Relaxed structures: Ga2PSb

In Ga2PSb, every Ga atom was replaced by Al or In. Each began in the structure of Ga2PSb, and the atoms and the lattice relaxed within its symmetry.

Ga2PSb (P3m1), relaxed in revTPSS (VASP):
{"group": "P3m1", "cell": {"a": 4.081, "c": 6.755}, "sites": [["Ga", "1a", 0, 0, 0.4768], ["Ga", "1c", "2/3", "1/3", 0.0209], ["P", "1a", 0, 0, 0.1258], ["Sb", "1c", "2/3", "1/3", 0.6286]]}

Ga2PSb (P3m1), relaxed in WC (SIESTA):
{"group": "P3m1", "cell": {"a": 4.098, "c": 6.782}, "sites": [["Ga", "1a", 0, 0, 0.4761], ["Ga", "1c", "2/3", "1/3", 0.0218], ["P", "1a", 0, 0, 0.1253], ["Sb", "1c", "2/3", "1/3", 0.6289]]}

Al2PSb (P3m1), relaxed in revTPSS (VASP):
{"group": "P3m1", "cell": {"a": 4.101, "c": 6.789}, "sites": [["Al", "1a", 0, 0, 0.4742], ["Al", "1c", "2/3", "1/3", 0.0238], ["P", "1a", 0, 0, 0.1232], ["Sb", "1c", "2/3", "1/3", 0.6307]]}

Al2PSb (P3m1), relaxed in WC (SIESTA):
{"group": "P3m1", "cell": {"a": 4.113, "c": 6.799}, "sites": [["Al", "1a", 0, 0, 0.4748], ["Al", "1c", "2/3", "1/3", 0.0237], ["P", "1a", 0, 0, 0.1231], ["Sb", "1c", "2/3", "1/3", 0.6304]]}

In2PSb (P3m1), relaxed in revTPSS (VASP):
{"group": "P3m1", "cell": {"a": 4.393, "c": 7.247}, "sites": [["In", "1a", 0, 0, 0.4781], ["In", "1c", "2/3", "1/3", 0.0207], ["P", "1a", 0, 0, 0.1235], ["Sb", "1c", "2/3", "1/3", 0.6298]]}

Al2PSb (P3m1), held on the lattice of Ga2PSb, relaxed in r2SCAN (VASP):
{"group": "P3m1", "cell": {"a": 4.081, "c": 6.764}, "sites": [["Al", "1a", 0, 0, 0.4742], ["Al", "1c", "2/3", "1/3", 0.0234], ["P", "1a", 0, 0, 0.1237], ["Sb", "1c", "2/3", "1/3", 0.6307]]}

Al2PSb (P3m1), held on the lattice of Ga2PSb, relaxed in revTPSS (VASP):
{"group": "P3m1", "cell": {"a": 4.081, "c": 6.755}, "sites": [["Al", "1a", 0, 0, 0.4739], ["Al", "1c", "2/3", "1/3", 0.0242], ["P", "1a", 0, 0, 0.1227], ["Sb", "1c", "2/3", "1/3", 0.6312]]}

Al2PSb (P3m1), held on the lattice of Ga2PSb, relaxed in WC (SIESTA):
{"group": "P3m1", "cell": {"a": 4.098, "c": 6.782}, "sites": [["Al", "1a", 0, 0, 0.4745], ["Al", "1c", "2/3", "1/3", 0.0238], ["P", "1a", 0, 0, 0.1229], ["Sb", "1c", "2/3", "1/3", 0.6307]]}
